Relaxed structures: HfGa3

In HfGa3, a fraction x of the Ga atoms was replaced by Zn. Every composition used one cell of 8 atoms with 6 of these sites, and the atoms and the lattice relaxed.

HfGa3 (Fmmm), relaxed in rMS-RPBEl (VASP):
{"group": "Fmmm", "cell": {"a": 5.472, "b": 5.476, "c": 8.977}, "sites": [["Ga", "4b", 0, 0, 0.5], ["Ga", "8f", 0.25, 0.25, 0.25], ["Hf", "4a", 0, 0, 0]]}

HfGa3 (Fmmm), relaxed in r2SCAN+SOC (our DFT code):
{"group": "Fmmm", "cell": {"a": 5.444, "b": 5.462, "c": 9.023}, "sites": [["Ga", "4b", 0, 0, 0.5], ["Ga", "8f", 0.25, 0.25, 0.25], ["Hf", "4a", 0, 0, 0]]}

HfGa3 (Fmmm), relaxed in HSE06 (our DFT code):
{"group": "Fmmm", "cell": {"a": 5.473, "b": 5.493, "c": 9.051}, "sites": [["Ga", "4b", 0, 0, 0.5], ["Ga", "8f", 0.25, 0.25, 0.25], ["Hf", "4a", 0, 0, 0]]}

Hf2ZnGa5 (Cmmm), relaxed in HSE06 (our DFT code):
{"group": "Cmmm", "cell": {"a": 5.513, "b": 8.952, "c": 5.523}, "sites": [["Ga", "2d", 0, 0, 0.5], ["Ga", "8m", 0.25, 0.25, 0.2475], ["Hf", "2a", 0, 0, 0], ["Hf", "2c", 0, 0.5, 0.5], ["Zn", "2b", 0, 0.5, 0]]}

HfZn2Ga (F222), relaxed in r2SCAN (our DFT code):
{"group": "F222", "cell": {"a": 5.647, "b": 5.65, "c": 8.31}, "sites": [["Ga", "4d", 0.25, 0.25, 0.75], ["Hf", "4a", 0, 0, 0], ["Zn", "4b", 0, 0, 0.5], ["Zn", "4c", 0.25, 0.25, 0.25]]}

HfZn2Ga (F222), relaxed in PBEsol (our DFT code):
{"group": "F222", "cell": {"a": 5.629, "b": 5.631, "c": 8.209}, "sites": [["Ga", "4d", 0.25, 0.25, 0.75], ["Hf", "4a", 0, 0, 0], ["Zn", "4b", 0, 0, 0.5], ["Zn", "4c", 0.25, 0.25, 0.25]]}

HfZn2Ga (F222), relaxed in rMS-RPBEl (VASP):
{"group": "F222", "cell": {"a": 5.67, "b": 5.672, "c": 8.263}, "sites": [["Ga", "4d", 0.25, 0.25, 0.75], ["Hf", "4a", 0, 0, 0], ["Zn", "4b", 0, 0, 0.5], ["Zn", "4c", 0.25, 0.25, 0.25]]}

HfZn2Ga (F222), relaxed in r2SCAN+SOC (our DFT code):
{"group": "F222", "cell": {"a": 5.644, "b": 5.648, "c": 8.307}, "sites": [["Ga", "4d", 0.25, 0.25, 0.75], ["Hf", "4a", 0, 0, 0], ["Zn", "4b", 0, 0, 0.5], ["Zn", "4c", 0.25, 0.25, 0.25]]}

HfZn2Ga (F222), relaxed in HSE06 (our DFT code):
{"group": "F222", "cell": {"a": 5.689, "b": 5.695, "c": 8.431}, "sites": [["Ga", "4d", 0.25, 0.25, 0.75], ["Hf", "4a", 0, 0, 0], ["Zn", "4b", 0, 0, 0.5], ["Zn", "4c", 0.25, 0.25, 0.25]]}

HfZn3 (I4/mmm), relaxed in r2SCAN (our DFT code):
{"group": "I4/mmm", "cell": {"a": 4.471, "c": 6.284}, "sites": [["Hf", "2a", 0, 0, 0], ["Zn", "2b", 0, 0, 0.5], ["Zn", "4d", 0, 0.5, 0.25]]}

HfZn3 (I4/mmm), relaxed in PBEsol (our DFT code):
{"group": "I4/mmm", "cell": {"a": 4.445, "c": 6.258}, "sites": [["Hf", "2a", 0, 0, 0], ["Zn", "2b", 0, 0, 0.5], ["Zn", "4d", 0, 0.5, 0.25]]}

HfZn3 (I4/mmm), relaxed in rMS-RPBEl (VASP):
{"group": "I4/mmm", "cell": {"a": 4.432, "c": 6.451}, "sites": [["Hf", "2a", 0, 0, 0], ["Zn", "2b", 0, 0, 0.5], ["Zn", "4d", 0, 0.5, 0.25]]}

HfZn3 (I4/mmm), relaxed in r2SCAN+SOC (our DFT code):
{"group": "I4/mmm", "cell": {"a": 4.47, "c": 6.278}, "sites": [["Hf", "2a", 0, 0, 0], ["Zn", "2b", 0, 0, 0.5], ["Zn", "4d", 0, 0.5, 0.25]]}

HfZn3 (I4/mmm), relaxed in HSE06 (our DFT code):
{"group": "I4/mmm", "cell": {"a": 4.503, "c": 6.402}, "sites": [["Hf", "2a", 0, 0, 0], ["Zn", "2b", 0, 0, 0.5], ["Zn", "4d", 0, 0.5, 0.25]]}
